Crystal record: CaScInO4 (Cmc21)

This crystal was built from CaSc2O4 (Cmcm) by replacing 50% of the Sc by In in an ordered pattern.

We optimised the atoms and lattice with plane-wave HSE06 in our DFT code, keeping the symmetry. For comparison we relaxed it with r2SCAN (our DFT code) and the machine-learned potential SevenNet-0.

Computing times, on virtual CPUs of a shared AMD EPYC server
Method | k-points | One run
HSE06 (our DFT code) | 9×9×3 | 2.6 min on 6 CPUs
r2SCAN (our DFT code) | 9×9×3 | 2.7 min on 1 CPU
r2SCAN+rVV10 (our DFT code) | 9×9×3 | 81 s on 1 CPU
PBE0-1/3 (our DFT code) | 5×5×2 | 2.1 min on 2 CPUs
G0W0@r2SCAN (VASP) | 4×4×1 | not given
evGW@r2SCAN (VASP) | 4×4×1 | not given
SevenNet-0 | n/a | under 1 s on 1 CPU
One run is the wall time to compute the 14-atom cell from scratch, at fixed geometry with those k-points, plus any analysis of its bands, orbitals and charges, which differs between methods. Semilocal runs correct the energies, forces and stresses of PBE0-1/3 (our DFT code) for a coarse k-mesh, and a single run's time leaves them out.

The crystal is orthorhombic (Cmc21). Its primitive cell in extended XYZ format, in Å:
14
Lattice="1.5755 -5.1937 0 1.5755 5.1937 0 0 0 10.4587" pbc="T T T"
O 1.575 5.192 10.4
O 1.575 -5.192 5.17
O 1.575 -0.486 2.637
O 1.575 0.486 7.866
O 1.575 -2.328 6.392
O 1.575 2.472 4.075
O 1.575 2.328 1.163
O 1.575 -2.472 9.304
Ca 1.575 -4.021 2.637
Ca 1.575 4.021 7.866
In 1.575 -1.415 0.765
In 1.575 1.415 5.994
Sc 1.575 1.354 9.7
Sc 1.575 -1.354 4.471

Band gap (eV): HSE06 gives 5.01, r2SCAN gives 4.02
Formation energy (eV/atom): HSE06 gives −2.763, r2SCAN gives −2.953, SevenNet-0 gives −2.709
Volume per atom (Å³): HSE06 gives 12.23, r2SCAN gives 12.25, SevenNet-0 gives 12.60
Harmonic-mean electron mass (m_e): r2SCAN gives 0.461

In HSE06 the gap is nearly direct. evGW@r2SCAN tends to overestimate gaps. The self-consistent evGW@r2SCAN in the program VASP gives a band gap of 5.77 eV. PBE0-1/3 typically makes a semiconductor's gap 1.1 eV too wide. The hybrid PBE0-1/3 in our DFT code disagrees on the band gap, giving 6.63 eV.

Its HSE06 energy of mixing from CaSc2O4 and CaIn2O4 in the Cmcm structure is +14 meV/atom.